Trigonal Ru2CoRh3 from first principles

Ru2CoRh3 was modelled from RuCo2 (P-3m1; itself made from Co by substitution) by replacing 75% of the Co by Rh in an ordered pattern. Its cell repeats the parent's along one axis only, so it is a superlattice, whose gap and energy can be far from those of a well-mixed alloy.

Structure relaxed by PBEsol in the program VASP. Relaxed separately: the machine-learned potential PET-OMat-S.

Computing times, on virtual CPUs of a shared server
Method | k-points | One run
PBEsol (VASP) | 16×16×3 | 3.1 min on 4 CPUs
PET-OMat-S | n/a | under 1 s on 1 CPU
One run is the wall time to compute the 6-atom cell from scratch, at fixed geometry with those k-points, plus any analysis of its bands, orbitals and charges, which differs between methods.

Bulk Ru2CoRh3 was computed with parallel spins. At its relaxed geometry under PBEsol, one antiparallel start ends about 75 meV per magnetic atom higher, and no other order was tried.

{"space_group": "P3m1 (No. 156)", "abc_angstrom": [2.647, 2.647, 12.856], "angles": [90, 90, 120], "sites": [["Rh", "1b", 0.3333, 0.6667, 0.3392], ["Rh", "1b", 0.3333, 0.6667, 0.8272], ["Rh", "1c", 0.6667, 0.3333, 0.164], ["Co", "1c", 0.6667, 0.3333, 0.6647], ["Ru", "1a", 0, 0, 0.9967], ["Ru", "1a", 0, 0, 0.5083]]}

Formation energy (eV/atom): PBEsol gives 0.068, PET-OMat-S gives 0.074
Spin moment per atom (μB): PBEsol gives 0.25
Volume per atom (Å³): PBEsol gives 13.00, PET-OMat-S gives 13.50
Bulk modulus (GPa): PET-OMat-S gives 240

It has no band gap in PBEsol, and the states at the Fermi level are mainly Rh d, Ru d and Co d.

At 0 K, PET-OMat-S finds no imaginary vibration at the zone centre. In PBEsol it is unstable against its elements.